Orthorhombic NaGaSe2 from first principles

This crystal was built from AgBSe2 (C2/c) by replacing B by Ga, then replacing Ag by Na.

Method
Structure relaxed by r2SCAN+D3(BJ) in the program VASP. Relaxed separately: the hybrid HSE06+D3 (VASP) and rev-vdW-DF2 (VASP).

Computing times, on virtual CPUs of a shared Intel Xeon server
Method | k-points | One run
r2SCAN+D3(BJ) (VASP) | 6×6×6 | not given
r2SCAN+D3(BJ) (GPAW) | 6×6×6 | 3 min on 6 CPUs
rev-vdW-DF2 (VASP) | 6×6×6 | not given
SCAN (GPAW) | 6×6×6 | 4.1 min on 4 CPUs
mTASK (VASP) | 6×6×6 | not given
HSE06+D3 (VASP) | 3×3×3 | not given
One run is the wall time to compute the 8-atom cell from scratch, at fixed geometry with those k-points, plus any analysis of its bands, orbitals and charges, which differs between methods. Semilocal runs correct the energies, forces and stresses of HSE06+D3 (VASP) for a coarse k-mesh, and a single run's time leaves them out.

The cell's proportions changed by 65% as it relaxed. To within 0.02 Å, the relaxed crystal has the higher symmetry I4/mcm. In a test of crystals so near a higher symmetry, about one in twenty had stopped over 1 meV per atom short of its minimum. HSE06+D3 (VASP): In tests on layered crystals, this functional mostly had a layer's own lattice within 1%, but put the layers 2 to 3% too far apart. The HSE06+D3 k-mesh is coarse, which can put its gap about 0.05 eV off.

Structure
The crystal is orthorhombic (Ibam). Its primitive cell in extended XYZ format, in Å:
8
Lattice="4.8991 -3.753 -0.4209 4.8991 3.753 -0.4209 -3.6659 0 5.1809" pbc="T T T"
Ga 3.983 0 0.874
Ga 2.15 0 3.465
Se 4.125 -1.298 2.919
Se 2.007 1.298 1.42
Se 0.174 -1.298 4.011
Se 5.958 1.298 0.328
Na -0.916 0 1.295
Na -2.749 0 3.886

Properties
Property | Method and value
Band gap (eV) | r2SCAN+D3(BJ) gives 2.06, HSE06+D3 gives 2.66, rev-vdW-DF2 gives 1.49
Formation energy (eV/atom) | r2SCAN+D3(BJ) gives −1.016, rev-vdW-DF2 gives −0.842
Volume per atom (Å³) | r2SCAN+D3(BJ) gives 22.37, HSE06+D3 gives 22.63, rev-vdW-DF2 gives 22.98
Harmonic-mean electron mass (m_e) | r2SCAN+D3(BJ) gives 0.345, HSE06+D3 gives 0.334, rev-vdW-DF2 gives 0.328

In r2SCAN+D3(BJ) the gap is indirect; the valence edge is mainly Se p; the conduction edge is mainly Ga s and Se p.

Experiment
A sample of this composition has been made, with a cell that fits C2/c (Verger et al., 2026).

Stability
At 0 K, the machine-learned potential PET-OMat-S+D3(BJ) finds no imaginary vibration in a supercell of 64 atoms.